Tetragonal Ga2BP3 from first principles

Ga2BP3 was modelled from Al2BP3 (I-4m2; itself made from AlP by substitution) by replacing Al by Ga.

How was it computed?
We optimised the atoms and lattice with plane-wave PBEsol in VASP, keeping the symmetry. We then ran the hybrid HSE06@PBE (GPAW) on the result. For comparison we relaxed it with the machine-learned potential PET-OMAD-S.

Computing times, on virtual CPUs of a shared Intel Xeon server
Method | k-points | One run
PBEsol (VASP) | 7×7×7 | not given
mBJ (VASP) | 7×7×7 | not given
HSE06@PBE (GPAW) | 4×4×4 | 2 min on 2 CPUs
PET-OMAD-S | n/a | under 1 s on 1 CPU
One run is the wall time to compute the 6-atom cell from scratch, at fixed geometry with those k-points, plus any analysis of its bands, orbitals and charges, which differs between methods.

The formation energy's elemental references include orthorhombic P.

What does the calculation predict?
Property | PBEsol | HSE06@PBE | PET-OMAD-S
Band gap (eV) | 0.52 | 1.39 | n/a
Formation energy (eV/atom) | −0.223 | n/a | −0.238
Volume per atom (Å³) | 16.96 | n/a | 16.89
Bulk modulus (GPa) | 105 | n/a | 102

In PBEsol the gap is nearly direct; the valence edge is mainly P p; the conduction edge is mainly B p and P s.

What is known of its stability?
At 0 K, PBEsol finds no imaginary vibration at the zone centre.

Where are the atoms?
The crystal is tetragonal (I-4m2). Its primitive cell in JSON:
{"lattice_angstrom": [[0.0, -3.5918, 0.0], [-3.5918, 0.0, 0.0], [1.7959, -1.7959, -7.8894]], "species": ["B", "Ga", "Ga", "P", "P", "P"], "fractional": [[0.5, 0.5, 0.0], [0.8407, 0.1593, 0.3185], [0.1593, 0.8407, 0.6815], [0.75, 0.75, 0.5], [0.067, 0.433, 0.8661], [0.433, 0.067, 0.1339]]}